Relaxed structures from a DFT study of Y on Si's site in ZrSiO4 (I41/amd)

They can include metastable forms and reference structures, such as a clean host or a free molecule. Learned potentials proposed many of the starting structures, and made any amorphous part.

A periodic cell (O64Si15YZr16, charge -1), relaxed in HSE06:
96
Lattice="6.6226 -6.6226 5.988 6.6226 6.6226 5.988 -6.6226 -6.6226 5.988" pbc="T T T"
O -1.214 -1.589 2.67
O 1.22 -1.583 2.667
Si 0.004 -1.635 3.734
Zr 3.332 1.658 3.856
O 3.317 -2.862 4.169
O 3.35 -0.439 4.171
O 0.006 -2.872 4.792
O 0.006 -0.451 4.848
Zr 0.004 -4.964 5.238
Si 3.319 -1.649 5.239
O -4.513 -4.966 5.634
O 4.517 -4.963 5.629
O -2.089 -4.964 5.686
O 2.096 -4.962 5.685
O 4.566 1.659 5.704
O 2.126 1.657 5.867
O 2.106 -1.651 6.309
O 4.53 -1.618 6.306
Zr 6.627 -1.636 6.621
Zr 6.626 4.962 6.626
Si -3.325 -4.964 6.744
Si 3.333 -4.965 6.743
Zr 0.005 -1.673 6.704
O 6.616 -6.332 6.784
O 6.623 -3.587 6.772
Si 3.385 1.659 6.826
O 0.006 -6.169 7.127
O 0.004 -3.758 7.128
O 6.627 0.448 7.176
O 6.628 2.874 7.176
O -3.374 -6.18 7.811
O 3.379 -6.183 7.807
O -3.376 -3.747 7.809
O 3.385 -3.749 7.81
O 3.41 0.432 7.88
O 3.408 2.884 7.88
Zr -3.324 -8.258 8.233
Zr 3.333 -8.258 8.233
Si 0.006 -4.964 8.22
Y 6.638 -4.95 8.232
Zr 3.333 -1.67 8.232
Si 6.627 1.661 8.245
O -1.222 -8.181 8.586
O 1.23 -8.182 8.585
O -1.221 -1.742 8.588
O 1.231 -1.743 8.588
O 5.411 -1.72 8.654
O 7.844 -1.722 8.656
O -1.207 -4.963 9.289
O 1.22 -4.963 9.289
O 5.422 1.66 9.338
O 7.832 1.658 9.337
Si 0.004 -8.205 9.639
Si 0.005 -1.719 9.642
O 5.259 -4.976 9.682
O 8.004 -4.968 9.693
Si 6.626 -1.67 9.721
Zr 3.307 -4.965 9.839
Zr 3.335 1.659 9.762
Zr 9.918 1.659 9.76
O 3.311 -9.486 10.159
O 3.282 -7.062 10.158
O 3.284 -2.867 10.158
O 9.974 -2.867 10.158
O 3.313 -0.443 10.157
O 9.94 -0.442 10.157
O 0.004 -9.464 10.598
O 0.007 -0.464 10.608
O 0.005 -7.024 10.761
O 0.004 -2.901 10.763
O 6.624 -2.859 10.831
O 6.627 -0.435 10.779
Zr 0.001 -11.585 11.111
Si 3.312 -8.272 11.227
Zr 0.006 -4.962 11.227
Si 3.312 -1.656 11.226
Si 9.942 -1.657 11.226
Zr 6.628 -4.967 11.343
O 2.067 -4.964 11.69
O 4.505 -4.961 11.845
O 4.526 -8.274 12.296
O 2.102 -8.24 12.295
O 2.101 -1.684 12.295
O 4.525 -1.655 12.296
O 8.727 -1.658 12.293
O 11.152 -1.686 12.295
Zr 6.627 -1.633 12.691
Si 3.249 -4.963 12.811
O 6.626 -6.203 13.182
O 6.627 -3.724 13.182
O 3.227 -6.189 13.865
O 3.225 -3.737 13.865
Zr 3.299 -8.292 14.22
Si 6.627 -4.964 14.221
O 5.388 -4.964 15.259
O 7.866 -4.965 15.259

A periodic cell (O64Si15YZr16, charge -1), relaxed in DD-RSH-CAM:
96
Lattice="6.6226 -6.6226 5.988 6.6226 6.6226 5.988 -6.6226 -6.6226 5.988" pbc="T T T"
O -1.211 -1.601 2.677
O 1.211 -1.579 2.668
Si 0.003 -1.64 3.735
Zr 3.339 1.657 3.872
O 3.312 -2.852 4.166
O 3.347 -0.443 4.177
O 0.01 -2.869 4.794
O 0.008 -0.466 4.852
Zr 0.004 -4.963 5.238
Si 3.318 -1.65 5.239
O -4.507 -4.97 5.642
O 4.502 -4.96 5.624
O -2.1 -4.964 5.684
O 2.099 -4.959 5.683
O 4.559 1.66 5.708
O 2.137 1.653 5.882
O 2.115 -1.656 6.311
O 4.526 -1.621 6.299
Zr 6.626 -1.629 6.606
Zr 6.623 4.976 6.625
Si -3.323 -4.966 6.748
Si 3.328 -4.965 6.741
Zr 0.006 -1.673 6.705
O 6.595 -6.316 6.791
O 6.616 -3.578 6.75
Si 3.388 1.657 6.837
O 0.002 -6.159 7.126
O 0.003 -3.764 7.133
O 6.626 0.457 7.173
O 6.628 2.868 7.174
O -3.37 -6.176 7.811
O 3.367 -6.179 7.799
O -3.379 -3.753 7.807
O 3.388 -3.757 7.809
O 3.417 0.436 7.885
O 3.41 2.876 7.888
Zr -3.325 -8.258 8.231
Zr 3.333 -8.259 8.233
Si 0.009 -4.965 8.222
Y 6.667 -4.925 8.235
Zr 3.333 -1.671 8.232
Si 6.625 1.663 8.243
O -1.218 -8.175 8.581
O 1.222 -8.18 8.577
O -1.213 -1.735 8.588
O 1.222 -1.736 8.588
O 5.415 -1.716 8.655
O 7.838 -1.723 8.658
O -1.198 -4.964 9.291
O 1.214 -4.963 9.291
O 5.431 1.657 9.34
O 7.826 1.657 9.332
Si 0.004 -8.202 9.628
Si 0.005 -1.717 9.643
O 5.275 -4.997 9.672
O 8.014 -4.972 9.716
Si 6.625 -1.669 9.718
Zr 3.323 -4.967 9.839
Zr 3.333 1.658 9.763
Zr 9.918 1.66 9.76
O 3.305 -9.482 10.164
O 3.286 -7.071 10.156
O 3.287 -2.862 10.157
O 9.976 -2.862 10.16
O 3.312 -0.453 10.16
O 9.937 -0.451 10.158
O 0.003 -9.453 10.585
O 0.007 -0.474 10.616
O 0.005 -7.031 10.757
O 0.003 -2.894 10.761
O 6.621 -2.853 10.823
O 6.626 -0.446 10.782
Zr -0.004 -11.584 11.106
Si 3.31 -8.273 11.226
Zr 0.014 -4.955 11.226
Si 3.309 -1.66 11.227
Si 9.941 -1.658 11.227
Zr 6.629 -4.972 11.346
O 2.075 -4.965 11.692
O 4.495 -4.959 11.837
O 4.517 -8.276 12.295
O 2.106 -8.237 12.293
O 2.106 -1.681 12.296
O 4.515 -1.657 12.294
O 8.731 -1.663 12.289
O 11.142 -1.682 12.297
Zr 6.626 -1.635 12.691
Si 3.252 -4.963 12.81
O 6.622 -6.193 13.179
O 6.622 -3.735 13.18
O 3.234 -6.181 13.865
O 3.231 -3.747 13.865
Zr 3.3 -8.292 14.221
Si 6.627 -4.963 14.221
O 5.397 -4.967 15.263
O 7.856 -4.969 15.261
